NdCr2SiC (Cmcm)

The starting structure is that of DyFe2SiC (Cmcm), with Dy replaced by Nd, and Fe replaced by Cr.

VASP relaxed the atoms and the lattice in PBE, with PBE PAW potentials (C, Si, Cr_pv, Nd_3), a 520 eV cutoff, Gaussian smearing of 0.1 eV and 7×7×4 k-points along the computed cell's own vectors. The spins are collinear and spin–orbit coupling is left out, so no moment has an orbital part. An atom's moment is the part within a sphere round it, so the atoms' moments needn't add up to the cell's.

Computing times, on virtual CPUs of a shared Intel Xeon server
Method | k-points | Work | Runs | Total CPU time
PBE (VASP) | 7×7×4 | 1 cell of 10 atoms, relaxed | 7 | 2.2 h
A total includes any relaxation, mostly from another method's geometry, and further runs for band edges, spin states, other properties or references, whose cells and meshes can differ.

The 4f electrons of Nd are frozen in the core, as in Nd³⁺, so no computed moment includes theirs. By Hund's rules the free ion has 3.27 μB, from spin and orbit together, and a crystal's field can lower that. The PBE formation energy is against the pure elements, each relaxed by the same method, and has no fitted corrections. In a test on known compounds, such values lay typically 0.05 eV per atom from measured enthalpies, and over 0.18 in one case of ten. It doesn't show whether the crystal is stable against other compounds.

The crystal is orthorhombic (Cmcm). Its 10-atom cell in extended XYZ format, in Å:
10
Lattice="1.9085 -5.2869 0 1.9085 5.2869 0 0 0 7.3135" pbc="T T T"
C 1.908 0 3.657
C 1.908 0 0
Si 1.908 -2.777 5.485
Si 1.908 2.777 1.828
Cr 1.908 1.858 4.09
Cr 1.908 -1.858 0.434
Cr 1.908 1.858 6.88
Cr 1.908 -1.858 3.223
Nd 1.908 4.863 5.485
Nd 1.908 -4.863 1.828

Spin moments in μB, without the 4f electrons of Nd, in the same order of atoms:
PBE: 0.00 0.00 0.00 0.00 0.00 0.00 0.00 0.00 0.00 0.00

Property | Method and value
Net spin moment of the 10-atom cell, without the 4f electrons of Nd | PBE gives 0.00 μB
Formation energy | PBE gives −0.301 eV/atom
Volume | PBE gives 14.76 Å³ per atom

In PBE the state given has no atom with a moment of 0.1 μB or more, and no gap or one of under 0.1 eV. Its spins started with sizes of 3 μB on Cr. The crystal was first relaxed from a start with parallel spins, and two other patterns of signs were then tried at that geometry. Both ended with much the same moments as the first. An order that wasn't tried may lie lower. The relaxation kept the symmetry of the atoms and their starting spins. Any distortions of under 0.02 Å were then averaged out.